Relaxed structures: Ta2AlC

In Ta2AlC, every Ta atom was replaced by Ti or Zr. Each began in the structure of Ta2AlC, and the atoms and the lattice relaxed within its symmetry.

Ta2AlC (P63/mmc), relaxed in BEEF-vdW (VASP):
{"group": "P6_3/mmc", "cell": {"a": 3.09, "c": 13.968}, "sites": [["Al", "2d", "1/3", "2/3", 0.75], ["C", "2a", 0, 0, 0], ["Ta", "4f", "1/3", "2/3", 0.0904]]}

Ta2AlC (P63/mmc), relaxed in LDA (VASP):
{"group": "P6_3/mmc", "cell": {"a": 3.056, "c": 13.772}, "sites": [["Al", "2d", "1/3", "2/3", 0.75], ["C", "2a", 0, 0, 0], ["Ta", "4f", "1/3", "2/3", 0.0903]]}

Ta2AlC (P63/mmc), relaxed in HISS+SOC (our DFT code):
{"group": "P6_3/mmc", "cell": {"a": 3.063, "c": 13.88}, "sites": [["Al", "2d", "1/3", "2/3", 0.75], ["C", "2a", 0, 0, 0], ["Ta", "4f", "1/3", "2/3", 0.0893]]}

Ti2AlC (P63/mmc), relaxed in HISS+SOC (our DFT code):
{"group": "P6_3/mmc", "cell": {"a": 3.031, "c": 13.612}, "sites": [["Al", "2d", "1/3", "2/3", 0.75], ["C", "2a", 0, 0, 0], ["Ti", "4f", "1/3", "2/3", 0.0833]]}

Zr2AlC (P63/mmc), relaxed in BEEF-vdW (VASP):
{"group": "P6_3/mmc", "cell": {"a": 3.319, "c": 14.601}, "sites": [["Al", "2d", "1/3", "2/3", 0.75], ["C", "2a", 0, 0, 0], ["Zr", "4f", "1/3", "2/3", 0.0868]]}

Zr2AlC (P63/mmc), relaxed in HISS+SOC (our DFT code):
{"group": "P6_3/mmc", "cell": {"a": 3.302, "c": 14.532}, "sites": [["Al", "2d", "1/3", "2/3", 0.75], ["C", "2a", 0, 0, 0], ["Zr", "4f", "1/3", "2/3", 0.0863]]}

Zr2AlC (P63/mmc), held on the lattice of Ta2AlC, relaxed in r2SCAN (our DFT code):
{"group": "P6_3/mmc", "cell": {"a": 3.074, "c": 13.934}, "sites": [["Al", "2d", "1/3", "2/3", 0.75], ["C", "2a", 0, 0, 0], ["Zr", "4f", "1/3", "2/3", 0.092]]}

Zr2AlC (P63/mmc), held on the lattice of Ta2AlC, relaxed in PBEsol (our DFT code):
{"group": "P6_3/mmc", "cell": {"a": 3.067, "c": 13.859}, "sites": [["Al", "2d", "1/3", "2/3", 0.75], ["C", "2a", 0, 0, 0], ["Zr", "4f", "1/3", "2/3", 0.0919]]}

Zr2AlC (P63/mmc), held on the lattice of Ta2AlC, relaxed in BEEF-vdW (VASP):
{"group": "P6_3/mmc", "cell": {"a": 3.09, "c": 13.968}, "sites": [["Al", "2d", "1/3", "2/3", 0.75], ["C", "2a", 0, 0, 0], ["Zr", "4f", "1/3", "2/3", 0.0919]]}

Zr2AlC (P63/mmc), held on the lattice of Ta2AlC, relaxed in LDA (VASP):
{"group": "P6_3/mmc", "cell": {"a": 3.056, "c": 13.773}, "sites": [["Al", "2d", "1/3", "2/3", 0.75], ["C", "2a", 0, 0, 0], ["Zr", "4f", "1/3", "2/3", 0.0922]]}

Zr2AlC (P63/mmc), held on the lattice of Ta2AlC, relaxed in r2SCAN+SOC (our DFT code):
{"group": "P6_3/mmc", "cell": {"a": 3.072, "c": 13.929}, "sites": [["Al", "2d", "1/3", "2/3", 0.75], ["C", "2a", 0, 0, 0], ["Zr", "4f", "1/3", "2/3", 0.0921]]}

Zr2AlC (P63/mmc), held on the lattice of Ta2AlC, relaxed in HSE06 (our DFT code):
{"group": "P6_3/mmc", "cell": {"a": 3.079, "c": 13.884}, "sites": [["Al", "2d", "1/3", "2/3", 0.75], ["C", "2a", 0, 0, 0], ["Zr", "4f", "1/3", "2/3", 0.0912]]}

Zr2AlC (P63/mmc), held on the lattice of Ta2AlC, relaxed in HISS+SOC (our DFT code):
{"group": "P6_3/mmc", "cell": {"a": 3.063, "c": 13.881}, "sites": [["Al", "2d", "1/3", "2/3", 0.75], ["C", "2a", 0, 0, 0], ["Zr", "4f", "1/3", "2/3", 0.0912]]}
